Tetragonal Cu2AuZn3 from first principles

Cu2AuZn3 was built from Pt2AuZn3 (P4/mmm) by replacing Pt by Cu.

How was it computed?
The geometry is from PBEsol (our DFT code, 420 eV cutoff) under symmetry constraints. Values from the hybrid HSE06 (our DFT code) follow a separate relaxation.

Computing times, on virtual CPUs of a shared AMD EPYC server
Method | k-points | One run
PBEsol (our DFT code) | 12×12×3 | 21 s on 1 CPU
rSCAN (GPAW) | 12×12×3 | not given
HSE06 (our DFT code) | 10×10×3 | 33 s on 4 CPUs
One run is the wall time to compute the 6-atom cell from scratch, at fixed geometry with those k-points, plus any analysis of its bands, orbitals and charges, which differs between methods.

PBEsol: This metal's shear constants change too much with the k-mesh or smearing to give. The plasma energy is the unscreened one, from the bands' slopes on the Fermi surface, which was sampled on a fine grid of its own, and not on the k-mesh. It is not the plasmon's energy, which is shifted by transitions between bands. Among metals that have been measured, Drude fits to optical data mostly come within 10% of such values for simple and noble metals. They are up to about 40% lower for transition metals and their compounds, and lower still for strongly correlated ones. The mean over directions is a root mean square. Spin-orbit coupling can matter with Au: in tests on metals with 5d elements, it lowered the plasma energy by 5% typically and 17% at most. The product ρλ of resistivity and mean free path follows from the Fermi surface alone, which was sampled on a fine grid of its own, and not on the k-mesh. It assumes one mean free path λ for all electrons, and gives neither ρ nor λ by itself. The smaller it is, the less resistivity a thin film's or wire's surfaces add. As a guide to real films it is rough: among metals that have been measured, fits to resistivity against thickness match it for some, and are larger for most, at times tenfold. The mean over directions is a harmonic one. Spin-orbit coupling can matter with Au: in tests on W and Pt, it raised ρλ by 10 to 25%. HSE06 tends to make a metal's bands too wide and its moments too large, so a GGA is often nearer to measurement.

Where are the atoms?
data_Cu2AuZn3
_symmetry_space_group_name_H-M 'P4/mmm'
_symmetry_Int_Tables_number 123
_cell_length_a 2.937
_cell_length_b 2.937
_cell_length_c 9.275
_cell_angle_alpha 90
_cell_angle_beta 90
_cell_angle_gamma 90
loop_
_atom_site_label
_atom_site_fract_x
_atom_site_fract_y
_atom_site_fract_z
Zn1 0.5 0.5 0.5
Zn2 0.5 0.5 0.1902
Cu1 0 0 0.3466
Au1 0 0 0

What does the calculation predict?
Formation energy (eV/atom): PBEsol gives −0.135, HSE06 gives −0.163
Volume per atom (Å³): PBEsol gives 13.33, HSE06 gives 14.00
Drude plasma energy (mean over directions), in eV: PBEsol gives 8.63
Resistivity times mean free path, ρλ (mean over directions), in 10⁻¹⁶ Ω m²: PBEsol gives 8.4

It has no band gap in PBEsol. It has none in HSE06 either.

What is known of its stability?
At 0 K, PBEsol finds an imaginary vibration in a supercell of 192 atoms, which may only come from too few k-points.